Crystal record: Ba3La3InO9 (R3)

Ba3La3InO9 was modelled from Ba3Y4O9 (R3) by replacing 75% of the Y by La in an ordered pattern, then replacing Y by In.

PBEsol: plane-wave DFT (VASP), gave the structure
HSE06: hybrid DFT (VASP), at the PBEsol geometry
SevenNet-l3i5: machine-learned potential, relaxed for itself

Computing times, on virtual CPUs of a shared Intel Xeon server
Method | k-points | One run
PBEsol (VASP) | 5×5×5 | 4 min on 8 CPUs
r2SCAN (VASP) | 5×5×5 | 5.8 min on 16 CPUs
SCAN+rVV10 (VASP) | 5×5×5 | 9.2 min on 4 CPUs
HSE06 (VASP) | 3×3×3 | 12 min on 16 CPUs
HSE12 (VASP) | 3×3×3 | 13 min on 16 CPUs
SevenNet-l3i5 | n/a | 1 s on 1 CPU
One run is the wall time to compute the 16-atom cell from scratch, at fixed geometry with those k-points, plus any analysis of its bands, orbitals and charges, which differs between methods.

{"space_group": "R3 (No. 146, hexagonal axes)", "abc_angstrom": [6.201, 6.201, 26.474], "angles": [90, 90, 120], "sites": [["O", "9b", 0.0358, 0.6384, 0.0349], ["O", "9b", 0.3229, 0.0669, 0.248], ["O", "9b", 0.0065, 0.5522, 0.141], ["La", "3a", 0, 0, 0.3026], ["In", "3a", 0, 0, 0.4256], ["La", "3a", 0, 0, 0.7392], ["La", "3a", 0, 0, 0.8658], ["Ba", "3a", 0, 0, 0.9973], ["Ba", "3a", 0, 0, 0.1635], ["Ba", "3a", 0, 0, 0.5572]]}

Property | Method and value
Band gap (eV) | PBEsol gives 2.69, HSE06 gives 4.18
Formation energy (eV/atom) | PBEsol gives −2.849, SevenNet-l3i5 gives −2.764
Volume per atom (Å³) | PBEsol gives 18.37, SevenNet-l3i5 gives 19.24
Bulk modulus (GPa) | SevenNet-l3i5 gives 89
Harmonic-mean electron mass (m_e) | PBEsol gives 0.469

In PBEsol the gap is nearly direct; the valence edge is mainly O p; the conduction edge is mainly In s, O p and O s.

At 0 K, SevenNet-l3i5 finds no imaginary vibration in a supercell of 64 atoms.